Magnetic moments of NdNi6Ge6 (Cmcm)

The starting structure is that of DyFe6Ge6 (Cmcm), with Dy replaced by Nd, and Fe replaced by Ni.

VASP relaxed the atoms and the lattice in PBE, with PBE PAW potentials (Ni_pv, Ge_d, Nd_3), a 520 eV cutoff, Gaussian smearing of 0.1 eV and 4×4×5 k-points along the computed cell's own vectors. The spins are collinear and spin–orbit coupling is left out, so no moment has an orbital part. An atom's moment is the part within a sphere round it, so the atoms' moments needn't add up to the cell's.

Computing times, on virtual CPUs of a shared server
Method | k-points | Work | Runs | Total CPU time
PBE (VASP) | 4×4×5 | 1 cell of 26 atoms, relaxed | 4 | 9.7 h
A total includes any relaxation, mostly from another method's geometry, and further runs for band edges, spin states, other properties or references, whose cells and meshes can differ.

The 4f electrons of Nd are frozen in the core, as in Nd³⁺, so no computed moment includes theirs. By Hund's rules the free ion has 3.27 μB, from spin and orbit together, and a crystal's field can lower that. The PBE formation energy is against the pure elements, each relaxed by the same method, and has no fitted corrections. In a test on known compounds, such values lay typically 0.05 eV per atom from measured enthalpies, and over 0.18 in one case of ten. It doesn't show whether the crystal is stable against other compounds.

The crystal is orthorhombic, Cmcm (No. 63), with a = 7.980 Å, b = 17.978 Å, c = 5.172 Å. These and the sites are of the conventional cell, and the computed one has 26 atoms.

Element | Site | Position | Spin moment in PBE, without the 4f electrons of Nd (μB)
Ni | 8d | 1/4, 1/4, 0 | 0.00
Ni | 8e | 0.2503, 0, 0 | 0.00
Ni | 8g | 0.2511, 0.1246, 1/4 | 0.00
Ge | 4c | 0, 0.0418, 1/4 | 0.00
Ge | 4c | 0, 0.5404, 1/4 | 0.00
Ge | 4c | 0, 0.2146, 1/4 | 0.00
Ge | 4c | 0, 0.7027, 1/4 | 0.00
Ge | 8g | 0.1528, 0.3766, 1/4 | 0.00
Nd | 4c | 0, 0.1284, 3/4 | 0.00

Net spin moment of the 26-atom cell, without the 4f electrons of Nd: PBE gives 0.00 μB
Formation energy: PBE gives −0.372 eV/atom
Volume: PBE gives 14.27 Å³ per atom

In PBE the state given has no atom with a moment of 0.1 μB or more, and no gap or one of under 0.1 eV. Its spins started with sizes of 1.5 μB on Ni. The crystal was first relaxed from a start with parallel spins, and two other patterns of signs were then tried at that geometry. Both ended with much the same moments as the first. An order that wasn't tried may lie lower. The relaxation kept the symmetry of the atoms and their starting spins. Any distortions of under 0.02 Å were then averaged out.